Relaxed structures: TaNb3N4

Hydrostatic pressure was applied to TaNb3N4. The atoms and the lattice relaxed at each pressure.

TaNb3N4 (R-3m), unstable to distortion according to a learned potential, relaxed in PBE (VASP):
{"group": "R-3m", "cell": {"a": 3.13, "c": 30.537}, "sites": [["N", "6c", 0, 0, 0.1262], ["N", "6c", 0, 0, 0.3749], ["Nb", "3a", 0, 0, 0], ["Nb", "6c", 0, 0, 0.2502], ["Ta", "3b", 0, 0, 0.5]]}

TaNb3N4 (R-3m), unstable to distortion according to a learned potential, relaxed in revTPSS (VASP):
{"group": "R-3m", "cell": {"a": 3.12, "c": 30.423}, "sites": [["N", "6c", 0, 0, 0.1263], ["N", "6c", 0, 0, 0.3749], ["Nb", "3a", 0, 0, 0], ["Nb", "6c", 0, 0, 0.2501], ["Ta", "3b", 0, 0, 0.5]]}

TaNb3N4 (R-3m), at 2 GPa, relaxed in PBE (VASP):
{"group": "R-3m", "cell": {"a": 3.123, "c": 30.474}, "sites": [["N", "6c", 0, 0, 0.1262], ["N", "6c", 0, 0, 0.3749], ["Nb", "3a", 0, 0, 0], ["Nb", "6c", 0, 0, 0.2502], ["Ta", "3b", 0, 0, 0.5]]}

TaNb3N4 (R-3m), at 2 GPa, relaxed in revTPSS (VASP):
{"group": "R-3m", "cell": {"a": 3.113, "c": 30.375}, "sites": [["N", "6c", 0, 0, 0.1262], ["N", "6c", 0, 0, 0.3749], ["Nb", "3a", 0, 0, 0], ["Nb", "6c", 0, 0, 0.2501], ["Ta", "3b", 0, 0, 0.5]]}

TaNb3N4 (R-3m), at 4 GPa, relaxed in PBE (VASP):
{"group": "R-3m", "cell": {"a": 3.117, "c": 30.41}, "sites": [["N", "6c", 0, 0, 0.1262], ["N", "6c", 0, 0, 0.3749], ["Nb", "3a", 0, 0, 0], ["Nb", "6c", 0, 0, 0.2502], ["Ta", "3b", 0, 0, 0.5]]}

TaNb3N4 (R-3m), at 4 GPa, relaxed in revTPSS (VASP):
{"group": "R-3m", "cell": {"a": 3.107, "c": 30.314}, "sites": [["N", "6c", 0, 0, 0.1262], ["N", "6c", 0, 0, 0.3749], ["Nb", "3a", 0, 0, 0], ["Nb", "6c", 0, 0, 0.2501], ["Ta", "3b", 0, 0, 0.5]]}

TaNb3N4 (R-3m), at 8 GPa, relaxed in PBE (VASP):
{"group": "R-3m", "cell": {"a": 3.105, "c": 30.288}, "sites": [["N", "6c", 0, 0, 0.1261], ["N", "6c", 0, 0, 0.3749], ["Nb", "3a", 0, 0, 0], ["Nb", "6c", 0, 0, 0.2502], ["Ta", "3b", 0, 0, 0.5]]}

TaNb3N4 (R-3m), at 8 GPa, relaxed in revTPSS (VASP):
{"group": "R-3m", "cell": {"a": 3.095, "c": 30.197}, "sites": [["N", "6c", 0, 0, 0.1261], ["N", "6c", 0, 0, 0.3749], ["Nb", "3a", 0, 0, 0], ["Nb", "6c", 0, 0, 0.2501], ["Ta", "3b", 0, 0, 0.5]]}
